Monoclinic Cu2Ni2Zn4SiGe from first principles

This crystal was modelled from Ni2Zn2Ge (P-3m1) by making a 1 + 1 superlattice of Ni and Cu (11-20) planes (on the ordered crystal's own axes), then replacing 50% of the Ge by Si in an ordered pattern.

Method
r2SCAN: meta-GGA DFT (our DFT code), gave the structure
HSE06: hybrid DFT (our DFT code), relaxed for itself
PBEsol: plane-wave DFT (our DFT code), relaxed for itself

Computing times, on virtual CPUs of a shared AMD EPYC server
Method | k-points | One run
r2SCAN (our DFT code) | 7×6×4 | 93 s on 1 CPU
r2SCAN (GPAW) | 7×6×4 | not given
PBEsol (our DFT code) | 7×6×4 | 55 s on 1 CPU
r2SCAN-L (VASP) | 7×6×4 | not given
r2SCAN+rVV10 (our DFT code) | 7×6×4 | 57 s on 1 CPU
HSE06 (our DFT code) | 7×6×4 | 2 min on 4 CPUs
HSEsol (our DFT code) | 7×6×4 | 2.8 min on 4 CPUs
One run is the wall time to compute the 10-atom cell from scratch, at fixed geometry with those k-points, plus any analysis of its bands, orbitals and charges, which differs between methods.

The properties listed below are for a state with no moment on Ni. HSE06 tends to make a metal's bands too wide and its moments too large, so a GGA is often nearer to measurement. The density of states is a broadened average over interpolated bands, and can be 20% or more from the value at the Fermi level itself.

Structure
data_Cu2Ni2Zn4SiGe
_symmetry_space_group_name_H-M 'P2/m'
_symmetry_Int_Tables_number 10
_cell_length_a 5.049
_cell_length_b 3.926
_cell_length_c 6.846
_cell_angle_alpha 90
_cell_angle_beta 90.46
_cell_angle_gamma 90
loop_
_atom_site_label
_atom_site_fract_x
_atom_site_fract_y
_atom_site_fract_z
Cu1 0.1467 0 0.3276
Ni1 0.1182 0.5 0.8372
Zn1 0.6362 0 0.3266
Zn2 0.381 0.5 0.1611
Si1 0 0 0
Ge1 0 0.5 0.5

Properties
Property | r2SCAN | HSE06 | PBEsol
Formation energy (eV/atom) | −0.155 | −0.166 | −0.186
Volume per atom (Å³) | 13.57 | 13.87 | 13.44
Bulk modulus (GPa) | n/a | n/a | 132
Density of states within 0.4 eV of E_F (states/eV per atom) | 0.26 | 0.21 | 0.27
Shear modulus (GPa) | n/a | n/a | 66
Debye temperature from elasticity (K) | n/a | n/a | 415

It has no band gap in r2SCAN. It has none in HSE06 or HSEsol either. The machine-learned potential MACE-MPA-0 disagrees on the shear modulus, giving 46 GPa.

Stability
At 0 K, PBEsol finds no imaginary vibration at the zone centre.